MgZr2N (C2/m)

The starting structure is a calculated one from the Alexandria database (agm005790858).

The geometry is from r2SCAN (VASP, 520 eV cutoff) under symmetry constraints. Single-point runs followed with the hybrid HSE06 (VASP) and RPA@r2SCAN (VASP). Values from PBEsol (VASP) follow a separate relaxation.

Computing times, on virtual CPUs of a shared Intel Xeon server
Method | k-points | One run
r2SCAN (VASP) | 13×13×5 | not given
r2SCAN (GPAW) | 13×13×5 | 4.2 min on 8 CPUs
PBEsol (VASP) | 13×13×5 | not given
r2SCAN+rVV10 (VASP) | 13×13×5 | not given
MS0 (VASP) | 13×13×5 | not given
HSE06 (VASP) | 10×10×4 | not given
HSE12 (VASP) | 10×10×4 | not given
RPA@r2SCAN (VASP) | n/a | not given
One run is the wall time to compute the 4-atom cell from scratch, at fixed geometry with those k-points, plus any analysis of its bands, orbitals and charges, which differs between methods. HSE06 (VASP) takes its exact exchange from every second k-point along each axis. HSE12 (VASP) takes its exact exchange from every second k-point along each axis. The RPA's time for a cell covers about twenty starts of its program, on the primitive cell and several k-meshes, which count as one run.

The RPA's numerical error is about 5 meV per atom in a crystal with a clear gap and 15 in one without, or at times three times that, so it doesn't resolve smaller differences. The Fermi velocity is from interpolated bands, which at times puts it 10 to 20% too low. HSE06 tends to make a metal's bands too wide and its moments too large, so a GGA is often nearer to measurement. The density of states is a broadened average over interpolated bands, and can be 20% or more from the value at the Fermi level itself.

Property | r2SCAN | HSE06 | PBEsol | RPA@r2SCAN
Formation energy (eV/atom) | −1.004 | n/a | −0.994 | −0.910
Volume per atom (Å³) | 17.98 | n/a | 17.60 | n/a
Density of states at E_F (states/eV per atom) | 0.62 | 0.45 | 0.71 | n/a
Mean Fermi velocity (10⁵ m/s) | 3.2 | 4.2 | 3.0 | n/a

It has no band gap in r2SCAN, and the states at the Fermi level are mainly Zr d. It has none in HSE06 or HSE12 either.

MS0 in the program VASP and the machine-learned potential PET-OMat-S relax the crystal into a higher symmetry, or very nearly so.

The crystal is monoclinic, C2/m (No. 12), with a = 5.644 Å, b = 3.306 Å, c = 7.998 Å, β = 105.4°. Its sites are N 2d (0, 1/2, 1/2); Mg 2a (0, 0, 0); Zr 4i (0.227, 0, 0.660).